Crystal record: IrMo4Al5 (P4/mmm)

This crystal was derived from IrCo4Al5 (P4/mmm) by replacing Co by Mo.

How was it computed?
Structure relaxed by r2SCAN in a DFT program. Relaxed separately: the hybrid HSE06, PBEsol and the machine-learned potential PET-OMat-S.

Computing times, on virtual CPUs of a shared AMD EPYC server
Method | k-points | One run
r2SCAN | 10×10×2 | 43 s on 1 CPU
PBEsol | 10×10×2 | 35 s on 1 CPU
r2SCAN+rVV10 | 10×10×2 | 35 s on 1 CPU
HSEsol | 10×10×2 | 52 s on 4 CPUs
HSE06 | 10×10×2 | 53 s on 4 CPUs
PET-OMat-S | n/a | under 1 s on 1 CPU
One run is the wall time to compute the 10-atom cell from scratch, at fixed geometry with those k-points, plus any analysis of its bands, orbitals and charges, which differs between methods.

The cell's proportions changed by 48% as it relaxed. A machine-learned potential finds that this structure, once disturbed, distorts and gains at least 15 meV per atom. HSE06 tends to make a metal's bands too wide and its moments too large, so a GGA is often nearer to measurement. The density of states is a broadened average over interpolated bands, and can be 20% or more from the value at the Fermi level itself.

Where are the atoms?
data_IrMo4Al5
_symmetry_space_group_name_H-M 'P4/mmm'
_symmetry_Int_Tables_number 123
_cell_length_a 2.733
_cell_length_b 2.733
_cell_length_c 20.019
_cell_angle_alpha 90
_cell_angle_beta 90
_cell_angle_gamma 90
loop_
_atom_site_label
_atom_site_fract_x
_atom_site_fract_y
_atom_site_fract_z
Al1 0.5 0.5 0.5
Al2 0.5 0.5 0.0857
Al3 0.5 0.5 0.2937
Mo1 0 0 0.1906
Mo2 0 0 0.3965
Ir1 0 0 0

What is known of its stability?
At 0 K, r2SCAN finds almost no stiffness against one strain, though HSE06 finds no imaginary vibration at the zone centre.

What does the calculation predict?
Property | r2SCAN | HSE06 | PBEsol | PET-OMat-S
Formation energy (eV/atom) | −0.243 | −0.241 | −0.194 | −0.204
Volume per atom (Å³) | 14.95 | 14.84 | 14.77 | 15.11
Density of states at E_F (states/eV per atom) | 0.57 | 0.47 | 0.61 | n/a
Highest phonon at Γ (cm⁻¹) | n/a | 380 | 363 | 358

It has no band gap in r2SCAN, and the states at the Fermi level are mainly Mo d. It has none in HSEsol or HSE06 either.